Relaxed structures: Si2GeSn

One point defect at a time was put into Si2GeSn: Si vacancy (next to 4 Ge); Ge vacancy (site 1 of 2). The perfect cell has 32 atoms. Its lattice was held, and the atoms relaxed.

Si2GeSn (R3m), relaxed in r2SCAN (our DFT code):
{"group": "R3m", "cell": {"a": 4.09, "c": 40.189}, "sites": [["Ge", "3a", 0, 0, 0.0603], ["Ge", "3a", 0, 0, 0.3151], ["Si", "3a", 0, 0, 0.1201], ["Si", "3a", 0, 0, 0.375], ["Si", "3a", 0, 0, 0.6297], ["Si", "3a", 0, 0, 0.8747], ["Sn", "3a", 0, 0, 0.5649], ["Sn", "3a", 0, 0, 0.8102]]}

Si2GeSn (R3m), relaxed in PBEsol (our DFT code):
{"group": "R3m", "cell": {"a": 4.082, "c": 40.08}, "sites": [["Ge", "3a", 0, 0, 0.685], ["Ge", "3a", 0, 0, 0.9399], ["Si", "3a", 0, 0, 0.1253], ["Si", "3a", 0, 0, 0.3701], ["Si", "3a", 0, 0, 0.625], ["Si", "3a", 0, 0, 0.88], ["Sn", "3a", 0, 0, 0.1897], ["Sn", "3a", 0, 0, 0.4349]]}

Si2GeSn (R3m), relaxed in LDA (CP2K):
{"group": "R3m", "cell": {"a": 4.032, "c": 39.585}, "sites": [["Ge", "3a", 0, 0, 0.0604], ["Ge", "3a", 0, 0, 0.3149], ["Si", "3a", 0, 0, 0.1204], ["Si", "3a", 0, 0, 0.375], ["Si", "3a", 0, 0, 0.6294], ["Si", "3a", 0, 0, 0.8748], ["Sn", "3a", 0, 0, 0.5648], ["Sn", "3a", 0, 0, 0.8103]]}

A neutral Si vacancy (next to 4 Ge) in Si2GeSn (R3m), 32-atom cell, relaxed in r2SCAN (our DFT code):
{"group": "R3m", "cell": {"a": 8.181, "c": 40.189}, "sites": [["Ge", "3a", 0, 0, 0.1758], ["Ge", "3a", 0, 0, 0.44], ["Ge", "9b", 0.0026, 0.5013, 0.1864], ["Ge", "9b", 0.022, 0.511, 0.4406], ["Si", "3a", 0, 0, 0.3805], ["Si", "3a", 0, 0, 0.6231], ["Si", "3a", 0, 0, 0.8706], ["Si", "9b", 0.002, 0.501, 0.3812], ["Si", "9b", 0.0024, 0.5012, 0.1268], ["Si", "9b", 0.011, 0.5055, 0.8688], ["Si", "9b", 0.1669, 0.3338, 0.959], ["Sn", "3a", 0, 0, 0.6881], ["Sn", "3a", 0, 0, 0.9355], ["Sn", "9b", 0.0002, 0.5001, 0.6904], ["Sn", "9b", 0.004, 0.502, 0.9341]]}

A neutral Si vacancy (next to 4 Ge) in Si2GeSn (R3m), 32-atom cell, relaxed in PBEsol (our DFT code):
{"group": "R3m", "cell": {"a": 8.163, "c": 40.08}, "sites": [["Ge", "3a", 0, 0, 0.5596], ["Ge", "3a", 0, 0, 0.8259], ["Ge", "9b", 0.1682, 0.3364, 0.1472], ["Ge", "9b", 0.1708, 0.3416, 0.8915], ["Si", "3a", 0, 0, 0.1299], ["Si", "3a", 0, 0, 0.3766], ["Si", "3a", 0, 0, 0.6195], ["Si", "9b", 0.0003, 0.5001, 0.3744], ["Si", "9b", 0.1667, 0.3334, 0.9514], ["Si", "9b", 0.1674, 0.3348, 0.207], ["Si", "9b", 0.1724, 0.3448, 0.4651], ["Sn", "3a", 0, 0, 0.065], ["Sn", "3a", 0, 0, 0.3109], ["Sn", "9b", 0.167, 0.3341, 0.643], ["Sn", "9b", 0.1688, 0.3375, 0.3996]]}

A neutral Si vacancy (next to 4 Ge) in Si2GeSn (R3m), 32-atom cell, relaxed in LDA (CP2K):
{"group": "R3m", "cell": {"a": 8.065, "c": 39.585}, "sites": [["Ge", "3a", 0, 0, 0.1747], ["Ge", "3a", 0, 0, 0.4401], ["Ge", "9b", 0.0028, 0.5014, 0.1863], ["Ge", "9b", 0.0113, 0.5056, 0.4414], ["Si", "3a", 0, 0, 0.3802], ["Si", "3a", 0, 0, 0.6232], ["Si", "3a", 0, 0, 0.8706], ["Si", "9b", 0.0001, 0.5001, 0.3814], ["Si", "9b", 0.0019, 0.5009, 0.1265], ["Si", "9b", 0.011, 0.5055, 0.8687], ["Si", "9b", 0.1668, 0.3337, 0.9588], ["Sn", "3a", 0, 0, 0.6889], ["Sn", "3a", 0, 0, 0.9354], ["Sn", "9b", 0.0004, 0.5002, 0.6903], ["Sn", "9b", 0.0042, 0.5021, 0.9341]]}

A neutral Ge vacancy (site 1 of 2) in Si2GeSn (R3m), 32-atom cell, relaxed in r2SCAN (our DFT code):
31
Lattice="4.0903 7.0847 0 4.0903 -7.0847 0 0 -4.7231 -13.3963" pbc="T T T"
Ge 4.077 -7.079 -12.738
Ge 2.024 -3.541 -12.746
Ge 6.13 -3.541 -12.746
Ge 4.077 0.015 -12.746
Si 4.077 -9.442 -11.991
Si 2.031 -5.897 -11.99
Si 6.124 -5.897 -11.99
Si 4.077 -2.356 -11.987
Sn 4.077 -9.439 -9.379
Sn 2.036 -5.899 -9.378
Sn 6.118 -5.899 -9.378
Sn 4.077 -2.355 -9.336
Si 4.077 -4.731 -8.386
Si 2.018 -1.167 -8.389
Si 6.137 -1.167 -8.389
Si 4.077 2.366 -8.425
Sn 4.077 -4.901 -5.772
Sn 1.88 -1.088 -5.775
Sn 6.275 -1.088 -5.775
Sn 4.077 2.368 -5.826
Si 2.047 -3.53 -4.901
Si 6.107 -3.53 -4.901
Si 4.077 -0.009 -4.9
Si 4.077 -7.078 -2.522
Ge 2.032 -3.537 -2.498
Ge 6.123 -3.537 -2.498
Ge 4.077 0.006 -2.498
Si 4.077 -2.356 -1.754
Si 1.991 1.162 -1.786
Si 6.164 1.162 -1.786
Si 4.077 4.777 -1.786

A neutral Ge vacancy (site 1 of 2) in Si2GeSn (R3m), 32-atom cell, relaxed in PBEsol (our DFT code):
31
Lattice="4.0817 7.0698 0 4.0817 -7.0698 0 0 -4.7132 -13.3599" pbc="T T T"
Ge 4.069 -7.065 -12.708
Ge 2.018 -3.535 -12.718
Ge 6.119 -3.535 -12.718
Ge 4.069 0.016 -12.718
Si 4.069 -9.422 -11.963
Si 2.027 -5.886 -11.962
Si 6.11 -5.886 -11.962
Si 4.069 -2.351 -11.952
Sn 4.069 -9.414 -9.356
Sn 2.034 -5.89 -9.356
Sn 6.104 -5.89 -9.356
Sn 4.069 -2.35 -9.292
Si 4.069 2.362 -8.392
Si 4.069 -4.73 -8.336
Si 2.008 -1.162 -8.334
Si 6.13 -1.162 -8.334
Sn 4.069 2.361 -5.794
Sn 4.069 -4.972 -5.717
Sn 1.794 -1.038 -5.714
Sn 6.343 -1.038 -5.714
Si 2.057 -3.511 -4.905
Si 6.08 -3.511 -4.905
Si 4.069 -0.031 -4.906
Si 4.069 -7.065 -2.58
Ge 2.026 -3.531 -2.502
Ge 6.112 -3.531 -2.502
Ge 4.069 0.007 -2.503
Si 4.069 -2.351 -1.76
Si 1.983 1.157 -1.801
Si 6.155 1.157 -1.801
Si 4.069 4.77 -1.8

A neutral Ge vacancy (site 1 of 2) in Si2GeSn (R3m), 32-atom cell, relaxed in LDA (CP2K):
31
Lattice="4.0324 6.9844 0 4.0324 -6.9844 0 0 -4.6562 -13.1949" pbc="T T T"
Ge 1.993 -3.493 -12.553
Ge 6.047 -3.493 -12.553
Ge 4.02 0.018 -12.553
Ge 4.02 -6.979 -12.543
Si 4.02 -9.308 -11.8
Si 2.003 -5.815 -11.801
Si 6.036 -5.815 -11.801
Si 4.02 -2.323 -11.795
Sn 4.02 -9.304 -9.229
Sn 2.007 -5.817 -9.229
Sn 6.033 -5.817 -9.229
Sn 4.02 -2.323 -9.174
Si 4.02 -4.672 -8.252
Si 1.985 -1.149 -8.251
Si 6.054 -1.149 -8.251
Si 4.02 2.333 -8.3
Sn 4.02 -4.858 -5.67
Sn 1.822 -1.054 -5.67
Sn 6.218 -1.054 -5.67
Sn 4.02 2.332 -5.737
Si 2.02 -3.476 -4.844
Si 6.019 -3.476 -4.844
Si 4.02 -0.016 -4.845
Si 4.02 -6.979 -2.54
Ge 2.002 -3.487 -2.47
Ge 6.037 -3.487 -2.47
Ge 4.02 0.007 -2.47
Si 1.964 1.147 -1.771
Si 6.076 1.147 -1.771
Si 4.02 4.708 -1.771
Si 4.02 -2.323 -1.731
